Relaxed structures: MoMn2Al5

A uniaxial stress strained MoMn2Al5 along [100]. Positive strain is tensile. Indices refer to the conventional cell of the ordered crystal (I4/mmm). On the tetragonal axes of the simpler crystal in which Al and Mo aren't told apart, [100] is of the type <110>. The atoms and the rest of the lattice relaxed, so that the only stress is the imposed one.

MoMn2Al5 (I4/mmm), spin-polarized, relaxed in r2SCAN:
{"group": "I4/mmm", "cell": {"a": 3.822, "c": 15.488}, "sites": [["Al", "2b", 0, 0, 0.5], ["Al", "8g", 0, 0.5, 0.1343], ["Mn", "4e", 0, 0, 0.2493], ["Mo", "2a", 0, 0, 0]]}

MoMn2Al5 (I4/mmm), spin-polarized, relaxed in HSEsol (doubtful):
{"group": "I4/mmm", "cell": {"a": 3.798, "c": 15.991}, "sites": [["Al", "2b", 0, 0, 0.5], ["Al", "8g", 0, 0.5, 0.1306], ["Mn", "4e", 0, 0, 0.25], ["Mo", "2a", 0, 0, 0]]}

MoMn2Al5 (I4/mmm), -1.5% uniaxial strain along [100], spin-polarized, relaxed in r2SCAN:
{"group": "Immm", "cell": {"a": 3.765, "b": 3.846, "c": 15.557}, "sites": [["Al", "2c", 0, 0, 0.5], ["Al", "4j", 0, 0.5, 0.1344], ["Al", "4j", 0, 0.5, 0.366], ["Mn", "4i", 0, 0, 0.2496], ["Mo", "2a", 0, 0, 0]]}

MoMn2Al5 (I4/mmm), -1.5% uniaxial strain along [100], spin-polarized, relaxed in PBEsol:
{"group": "Immm", "cell": {"a": 3.745, "b": 3.83, "c": 15.303}, "sites": [["Al", "2c", 0, 0, 0.5], ["Al", "4j", 0, 0.5, 0.1379], ["Al", "4j", 0, 0.5, 0.3625], ["Mn", "4i", 0, 0, 0.2497], ["Mo", "2a", 0, 0, 0]]}

MoMn2Al5 (I4/mmm), -1.5% uniaxial strain along [100], spin-polarized, relaxed in HSE06 (doubtful):
{"group": "Immm", "cell": {"a": 3.765, "b": 3.845, "c": 16.244}, "sites": [["Al", "2c", 0, 0, 0.5], ["Al", "4j", 0, 0.5, 0.1298], ["Al", "4j", 0, 0.5, 0.3707], ["Mn", "4i", 0, 0, 0.2507], ["Mo", "2a", 0, 0, 0]]}

MoMn2Al5 (I4/mmm), -1.5% uniaxial strain along [100], spin-polarized, relaxed in HSEsol (doubtful):
{"group": "Immm", "cell": {"a": 3.741, "b": 3.82, "c": 16.058}, "sites": [["Al", "2c", 0, 0, 0.5], ["Al", "4j", 0, 0.5, 0.1308], ["Al", "4j", 0, 0.5, 0.3698], ["Mn", "4i", 0, 0, 0.2503], ["Mo", "2a", 0, 0, 0]]}

MoMn2Al5 (I4/mmm), -3% uniaxial strain along [100], spin-polarized, relaxed in r2SCAN:
{"group": "Immm", "cell": {"a": 3.708, "b": 3.87, "c": 15.631}, "sites": [["Al", "2c", 0, 0, 0.5], ["Al", "4j", 0, 0.5, 0.1345], ["Al", "4j", 0, 0.5, 0.3663], ["Mn", "4i", 0, 0, 0.2498], ["Mo", "2a", 0, 0, 0]]}

MoMn2Al5 (I4/mmm), -3% uniaxial strain along [100], spin-polarized, relaxed in PBEsol:
{"group": "Immm", "cell": {"a": 3.688, "b": 3.86, "c": 15.368}, "sites": [["Al", "2c", 0, 0, 0.5], ["Al", "4j", 0, 0.5, 0.1378], ["Al", "4j", 0, 0.5, 0.363], ["Mn", "4i", 0, 0, 0.2499], ["Mo", "2a", 0, 0, 0]]}

MoMn2Al5 (I4/mmm), -3% uniaxial strain along [100], spin-polarized, relaxed in HSE06 (doubtful):
{"group": "Immm", "cell": {"a": 3.708, "b": 3.871, "c": 16.322}, "sites": [["Al", "2c", 0, 0, 0.5], ["Al", "4j", 0, 0.5, 0.1298], ["Al", "4j", 0, 0.5, 0.3712], ["Mn", "4i", 0, 0, 0.251], ["Mo", "2a", 0, 0, 0]]}

MoMn2Al5 (I4/mmm), -3% uniaxial strain along [100], spin-polarized, relaxed in HSEsol (doubtful):
{"group": "Immm", "cell": {"a": 3.684, "b": 3.844, "c": 16.142}, "sites": [["Al", "2c", 0, 0, 0.5], ["Al", "4j", 0, 0.5, 0.1308], ["Al", "4j", 0, 0.5, 0.3702], ["Mn", "4i", 0, 0, 0.2506], ["Mo", "2a", 0, 0, 0]]}

MoMn2Al5 (I4/mmm), -4.5% uniaxial strain along [100], spin-polarized, relaxed in r2SCAN:
{"group": "Immm", "cell": {"a": 3.65, "b": 3.941, "c": 15.588}, "sites": [["Al", "2c", 0, 0, 0.5], ["Al", "4j", 0, 0.5, 0.1342], ["Al", "4j", 0, 0.5, 0.367], ["Mn", "4i", 0, 0, 0.2488], ["Mo", "2a", 0, 0, 0]]}

MoMn2Al5 (I4/mmm), -4.5% uniaxial strain along [100], spin-polarized, relaxed in PBEsol:
{"group": "Immm", "cell": {"a": 3.631, "b": 3.896, "c": 15.422}, "sites": [["Al", "2c", 0, 0, 0.5], ["Al", "4j", 0, 0.5, 0.1377], ["Al", "4j", 0, 0.5, 0.3635], ["Mn", "4i", 0, 0, 0.25], ["Mo", "2a", 0, 0, 0]]}

MoMn2Al5 (I4/mmm), -4.5% uniaxial strain along [100], spin-polarized, relaxed in HSE06:
{"group": "Immm", "cell": {"a": 3.65, "b": 3.898, "c": 16.398}, "sites": [["Al", "2c", 0, 0, 0.5], ["Al", "4j", 0, 0.5, 0.1299], ["Al", "4j", 0, 0.5, 0.3716], ["Mn", "4i", 0, 0, 0.2511], ["Mo", "2a", 0, 0, 0]]}

MoMn2Al5 (I4/mmm), -4.5% uniaxial strain along [100], spin-polarized, relaxed in HSEsol:
{"group": "Immm", "cell": {"a": 3.627, "b": 3.872, "c": 16.229}, "sites": [["Al", "2c", 0, 0, 0.5], ["Al", "4j", 0, 0.5, 0.1309], ["Al", "4j", 0, 0.5, 0.3708], ["Mn", "4i", 0, 0, 0.2508], ["Mo", "2a", 0, 0, 0]]}

MoMn2Al5 (I4/mmm), -4.5% uniaxial strain along [100], other dimensions held, spin-polarized, relaxed in r2SCAN:
{"group": "Immm", "cell": {"a": 3.65, "b": 3.822, "c": 15.488}, "sites": [["Al", "2c", 0, 0, 0.5], ["Al", "4j", 0, 0.5, 0.1348], ["Al", "4j", 0, 0.5, 0.366], ["Mn", "4i", 0, 0, 0.25], ["Mo", "2a", 0, 0, 0]]}

MoMn2Al5 (I4/mmm), -4.5% uniaxial strain along [100], other dimensions held, spin-polarized, relaxed in PBEsol:
{"group": "Immm", "cell": {"a": 3.631, "b": 3.802, "c": 15.231}, "sites": [["Al", "2c", 0, 0, 0.5], ["Al", "4j", 0, 0.5, 0.1376], ["Al", "4j", 0, 0.5, 0.3632], ["Mn", "4i", 0, 0, 0.2502], ["Mo", "2a", 0, 0, 0]]}

MoMn2Al5 (I4/mmm), -4.5% uniaxial strain along [100], other dimensions held, spin-polarized, relaxed in HSE06 (doubtful):
{"group": "Immm", "cell": {"a": 3.65, "b": 3.822, "c": 16.18}, "sites": [["Al", "2c", 0, 0, 0.5], ["Al", "4j", 0, 0.5, 0.1304], ["Al", "4j", 0, 0.5, 0.3707], ["Mn", "4i", 0, 0, 0.2508], ["Mo", "2a", 0, 0, 0]]}

MoMn2Al5 (I4/mmm), -4.5% uniaxial strain along [100], other dimensions held, spin-polarized, relaxed in HSEsol (doubtful):
{"group": "Immm", "cell": {"a": 3.627, "b": 3.798, "c": 15.993}, "sites": [["Al", "2c", 0, 0, 0.5], ["Al", "4j", 0, 0.5, 0.1314], ["Al", "4j", 0, 0.5, 0.3698], ["Mn", "4i", 0, 0, 0.2504], ["Mo", "2a", 0, 0, 0]]}
